Relaxed structures: Cd8S7Se

The amount of P in Cd8S7Se was varied, by putting it in place of one S atom (site 2 of 3) in cells of 32 and 16 atoms. In each cell the atoms and the lattice relaxed.

Cd8S7Se (Cmmm), relaxed in PBEsol (VASP):
{"group": "Cmmm", "cell": {"a": 7.692, "b": 21.736, "c": 3.843}, "sites": [["Cd", "4e", 0.25, 0.25, 0], ["Cd", "4g", 0.2414, 0.5, 0], ["Cd", "4j", 0, 0.1276, 0.5], ["Cd", "4j", 0, 0.3742, 0.5], ["S", "2c", 0, 0.5, 0.5], ["S", "4j", 0, 0.2491, 0.5], ["S", "8p", 0.247, 0.3742, 0], ["Se", "2d", 0, 0, 0.5]]}

P substituting for S (site 2 of 3) in Cd8S7Se (Cmmm), 7.14% P, spin-polarized, relaxed in PBEsol (VASP):
32
Lattice="0 0 -7.6735 -7.686 0.0063 0 3.834 10.9133 0" pbc="T T T"
Cd -5.763 5.462 -7.668
Cd -1.934 5.46 -7.668
S -5.774 2.734 -7.649
S -1.929 2.729 -7.65
Cd -3.849 2.802 -5.762
Cd -0.007 2.781 -5.762
P -3.848 5.531 -5.762
S -0.01 5.494 -5.762
Cd -3.846 8.114 -5.762
Cd -0.007 8.184 -5.762
Se -3.761 10.829 -5.762
S 0.062 10.876 -5.762
Cd -1.993 0.003 -3.852
S -5.774 2.734 -3.875
S -1.929 2.729 -3.875
Cd -5.763 5.462 -3.857
Cd -1.934 5.46 -3.857
Cd -5.698 0.004 -3.835
S -1.873 8.182 -3.783
S 1.876 8.175 -3.789
Se -0.096 0.018 -1.926
S -3.917 0.112 -1.926
Cd -3.846 2.756 -1.926
Cd -0.001 2.761 -1.926
S -3.843 5.425 -1.926
S 0 5.377 -1.926
Cd -3.845 8.134 -1.926
Cd 0.002 8.192 -1.926
S -1.873 8.182 -0.069
S 1.876 8.175 -0.063
Cd -5.698 0.004 -0.016
Cd -1.993 0.003 0.001

P substituting for S (site 2 of 3) in Cd8S7Se (Cmmm), 14.3% P, relaxed in PBEsol (VASP):
16
Lattice="0 0 -3.8131 -7.7259 0 0 3.863 10.906 0" pbc="T T T"
S -3.863 0.113 -1.907
Cd -3.863 2.781 -1.907
Cd 0 2.768 -1.907
S 0 5.441 -1.907
P -3.863 5.451 -1.907
Cd -3.863 8.078 -1.907
Cd 0 8.173 -1.907
Se -3.863 10.805 -1.907
Cd -5.723 0.004 0
Cd -2.003 0.004 0
S -5.837 2.696 0
S -1.889 2.696 0
Cd -5.785 5.452 0
Cd -1.941 5.452 0
S -1.855 8.214 0
S 1.855 8.214 0

P substituting for S (site 2 of 3) in Cd8S7Se (Cmmm), 14.3% P, relaxed in r2SCAN (VASP):
16
Lattice="0 0 -3.8531 -7.8027 0 0 3.9014 11.0226 0" pbc="T T T"
S -3.901 0.098 -1.927
Cd -3.901 2.807 -1.927
Cd 0 2.791 -1.927
P -3.901 5.516 -1.927
S 0 5.496 -1.927
Cd -3.901 8.174 -1.927
Cd 0 8.265 -1.927
Se -3.901 10.934 -1.927
Cd -5.784 0.004 0
Cd -2.019 0.004 0
S -5.888 2.731 0
S -1.915 2.731 0
Cd -5.848 5.51 0
Cd -1.955 5.51 0
S -1.877 8.295 0
S 1.877 8.295 0
